Relaxed structures: CuBr

Hydrostatic pressure was applied to CuBr. The atoms and the lattice relaxed at each pressure.

CuBr (F-43m), relaxed in r2SCAN (GPAW):
{"group": "F-43m", "cell": {"a": 5.679}, "sites": [["Br", "4c", 0.25, 0.25, 0.25], ["Cu", "4a", 0, 0, 0]]}

CuBr (F-43m), relaxed in PBE+D3 (SIESTA):
{"group": "F-43m", "cell": {"a": 5.676}, "sites": [["Br", "4c", 0.25, 0.25, 0.25], ["Cu", "4a", 0, 0, 0]]}

CuBr (F-43m), at 0.5 GPa, relaxed in PBEsol (VASP):
{"group": "F-43m", "cell": {"a": 5.573}, "sites": [["Br", "4c", 0.25, 0.25, 0.25], ["Cu", "4a", 0, 0, 0]]}

CuBr (F-43m), at 0.5 GPa, relaxed in PBE (ABINIT):
{"group": "F-43m", "cell": {"a": 5.705}, "sites": [["Br", "4c", 0.25, 0.25, 0.25], ["Cu", "4a", 0, 0, 0]]}

CuBr (F-43m), at 0.5 GPa, relaxed in r2SCAN (GPAW):
{"group": "F-43m", "cell": {"a": 5.66}, "sites": [["Br", "4c", 0.25, 0.25, 0.25], ["Cu", "4a", 0, 0, 0]]}

CuBr (F-43m), at 0.5 GPa, relaxed in PBE+D3 (SIESTA):
{"group": "F-43m", "cell": {"a": 5.657}, "sites": [["Br", "4c", 0.25, 0.25, 0.25], ["Cu", "4a", 0, 0, 0]]}

CuBr (F-43m), at 1 GPa, relaxed in PBEsol (VASP):
{"group": "F-43m", "cell": {"a": 5.557}, "sites": [["Br", "4c", 0.25, 0.25, 0.25], ["Cu", "4a", 0, 0, 0]]}

CuBr (F-43m), at 1 GPa, relaxed in PBE (ABINIT):
{"group": "F-43m", "cell": {"a": 5.684}, "sites": [["Br", "4c", 0.25, 0.25, 0.25], ["Cu", "4a", 0, 0, 0]]}

CuBr (F-43m), at 1 GPa, relaxed in r2SCAN (GPAW):
{"group": "F-43m", "cell": {"a": 5.643}, "sites": [["Br", "4c", 0.25, 0.25, 0.25], ["Cu", "4a", 0, 0, 0]]}

CuBr (F-43m), at 1 GPa, relaxed in PBE+D3 (SIESTA):
{"group": "F-43m", "cell": {"a": 5.639}, "sites": [["Br", "4c", 0.25, 0.25, 0.25], ["Cu", "4a", 0, 0, 0]]}

CuBr (F-43m), at 1.5 GPa, relaxed in PBEsol (VASP):
{"group": "F-43m", "cell": {"a": 5.542}, "sites": [["Br", "4c", 0.25, 0.25, 0.25], ["Cu", "4a", 0, 0, 0]]}

CuBr (F-43m), at 1.5 GPa, relaxed in PBE (ABINIT):
{"group": "F-43m", "cell": {"a": 5.665}, "sites": [["Br", "4c", 0.25, 0.25, 0.25], ["Cu", "4a", 0, 0, 0]]}

CuBr (F-43m), at 1.5 GPa, relaxed in r2SCAN (GPAW):
{"group": "F-43m", "cell": {"a": 5.626}, "sites": [["Br", "4c", 0.25, 0.25, 0.25], ["Cu", "4a", 0, 0, 0]]}

CuBr (F-43m), at 1.5 GPa, relaxed in PBE+D3 (SIESTA):
{"group": "F-43m", "cell": {"a": 5.621}, "sites": [["Br", "4c", 0.25, 0.25, 0.25], ["Cu", "4a", 0, 0, 0]]}

CuBr (F-43m), at 2 GPa, relaxed in PBEsol (VASP):
{"group": "F-43m", "cell": {"a": 5.527}, "sites": [["Br", "4c", 0.25, 0.25, 0.25], ["Cu", "4a", 0, 0, 0]]}

CuBr (F-43m), at 2 GPa, relaxed in PBE (ABINIT):
{"group": "F-43m", "cell": {"a": 5.647}, "sites": [["Br", "4c", 0.25, 0.25, 0.25], ["Cu", "4a", 0, 0, 0]]}

CuBr (F-43m), at 2 GPa, relaxed in r2SCAN (GPAW):
{"group": "F-43m", "cell": {"a": 5.61}, "sites": [["Br", "4c", 0.25, 0.25, 0.25], ["Cu", "4a", 0, 0, 0]]}

CuBr (F-43m), at 2 GPa, relaxed in PBE+D3 (SIESTA):
{"group": "F-43m", "cell": {"a": 5.604}, "sites": [["Br", "4c", 0.25, 0.25, 0.25], ["Cu", "4a", 0, 0, 0]]}
